Relaxed structures: MnFeAs

Biaxial strain was applied to MnFeAs in the (10-10) plane. Positive strain is tensile. The atoms and the rest of the lattice relaxed, so that the only stress is the imposed one.

MnFeAs (P-62m), spin-polarized, relaxed in PBE (VASP):
{"group": "P-62m", "cell": {"a": 6.371, "c": 3.338}, "sites": [["As", "1b", 0, 0, 0.5], ["As", "2c", "1/3", "2/3", 0], ["Fe", "3f", 0, 0.2602, 0], ["Mn", "3g", 0, 0.5996, 0.5]]}

MnFeAs (P-62m), -0.75% biaxial strain in the (10-10) plane, spin-polarized, relaxed in PBE (VASP) (doubtful: the result may have an error that comes from the set-up or the analysis):
{"group": "Amm2", "cell": {"a": 3.313, "b": 11.113, "c": 6.323}, "sites": [["As", "2b", 0.5, 0, 0.9999], ["As", "4d", 0, 0.1667, 0.5003], ["Fe", "2a", 0, 0, 0.7385], ["Fe", "4d", 0, 0.1304, 0.1294], ["Mn", "2b", 0.5, 0, 0.4004], ["Mn", "4e", 0.5, 0.1999, 0.8008]]}

MnFeAs (P-62m), +0.75% biaxial strain in the (10-10) plane, spin-polarized, relaxed in PBE (VASP) (doubtful: the result may have an error that comes from the set-up or the analysis):
{"group": "Amm2", "cell": {"a": 3.363, "b": 10.959, "c": 6.419}, "sites": [["As", "2b", 0.5, 0, 0.0002], ["As", "4d", 0, 0.1666, 0.4996], ["Fe", "2a", 0, 0, 0.741], ["Fe", "4d", 0, 0.1298, 0.1308], ["Mn", "2b", 0.5, 0, 0.4004], ["Mn", "4e", 0.5, 0.2004, 0.7988]]}

MnFeAs (P-62m), +1.5% biaxial strain in the (10-10) plane, spin-polarized, relaxed in PBE (VASP) (doubtful: the result may have an error that comes from the set-up or the analysis):
{"group": "Amm2", "cell": {"a": 3.388, "b": 10.884, "c": 6.467}, "sites": [["As", "2b", 0.5, 0, 0.0004], ["As", "4d", 0, 0.1665, 0.4993], ["Fe", "2a", 0, 0, 0.7423], ["Fe", "4d", 0, 0.1295, 0.1315], ["Mn", "2b", 0.5, 0, 0.4003], ["Mn", "4e", 0.5, 0.2006, 0.7978]]}

MnFeAs (P-62m), +1.5% biaxial strain in the (10-10) plane, other dimensions held, spin-polarized, relaxed in PBE (VASP) (doubtful: the result may have an error that comes from the set-up or the analysis):
{"group": "Amm2", "cell": {"a": 3.388, "b": 11.035, "c": 6.467}, "sites": [["As", "2b", 0.5, 0, 0.0002], ["As", "4d", 0, 0.1666, 0.4997], ["Fe", "2a", 0, 0, 0.7411], ["Fe", "4d", 0, 0.1298, 0.1308], ["Mn", "2b", 0.5, 0, 0.4001], ["Mn", "4e", 0.5, 0.2003, 0.7988]]}
